Computed properties of Nb6VAl (Cmmm)

The starting structure is a calculated one from the Alexandria database (agm005751360).

How was it computed?
Structure relaxed by r2SCAN in our DFT code. Relaxed separately: PBEsol (our DFT code).

Computing times, on virtual CPUs of a shared AMD EPYC server
Method | k-points | One run
r2SCAN (our DFT code) | 8×8×9 | 87 s on 1 CPU
PBEsol (our DFT code) | 8×8×9 | 57 s on 1 CPU
OFR2 (VASP) | 8×8×9 | not given
r2SCAN+rVV10 (our DFT code) | 8×8×9 | 58 s on 1 CPU
HSEsol (our DFT code) | 7×7×7 | 76 s on 6 CPUs
HSE06 (our DFT code) | 7×7×7 | 74 s on 6 CPUs
One run is the wall time to compute the 8-atom cell from scratch, at fixed geometry with those k-points, plus any analysis of its bands, orbitals and charges, which differs between methods.

The resistivity is only the part that phonons cause in a perfect, ordered crystal, by the Boltzmann equation with harmonic phonons and no thermal expansion. In tests, half of 74 compounds measured 1.1 to 2 times r2SCAN's value, or 1.2 to 2.1 times PBEsol's, in part from their defects. A quarter measured more, carbides often several times as much, and a few about a third less than was computed. With a mean free path under about 3 nm a real metal's resistivity begins to saturate. That is left out, and may be why PBEsol puts titanium's and vanadium's about 25% high. Vanadium's is 60% high in r2SCAN, which makes its coupling too strong. The mean over directions is the inverse of the mean conductivity, and is near a polycrystal's value.

Where are the atoms?
{"space_group": "Cmmm (No. 65)", "abc_angstrom": [6.638, 9.143, 4.523], "angles": [90, 90, 90], "sites": [["Al", "2b", 0, 0.5, 0], ["V", "2a", 0, 0, 0], ["Nb", "4e", 0.25, 0.25, 0], ["Nb", "4h", 0.2289, 0, 0.5], ["Nb", "4j", 0, 0.2594, 0.5]]}

What does the calculation predict?
Formation energy (eV/atom): r2SCAN gives −0.079, PBEsol gives −0.056
Volume per atom (Å³): r2SCAN gives 17.16, PBEsol gives 16.72
Resistivity from phonons at 300 K (mean over directions), in μΩ cm: r2SCAN gives 75.5, PBEsol gives 63.4
Bulk modulus (GPa): PBEsol gives 175

It has no band gap in r2SCAN, and the states at the Fermi level are mainly Nb d and V d. It has none in HSEsol or HSE06 either.

What is known of its stability?
At 0 K, r2SCAN finds no imaginary vibration in a supercell of 96 atoms.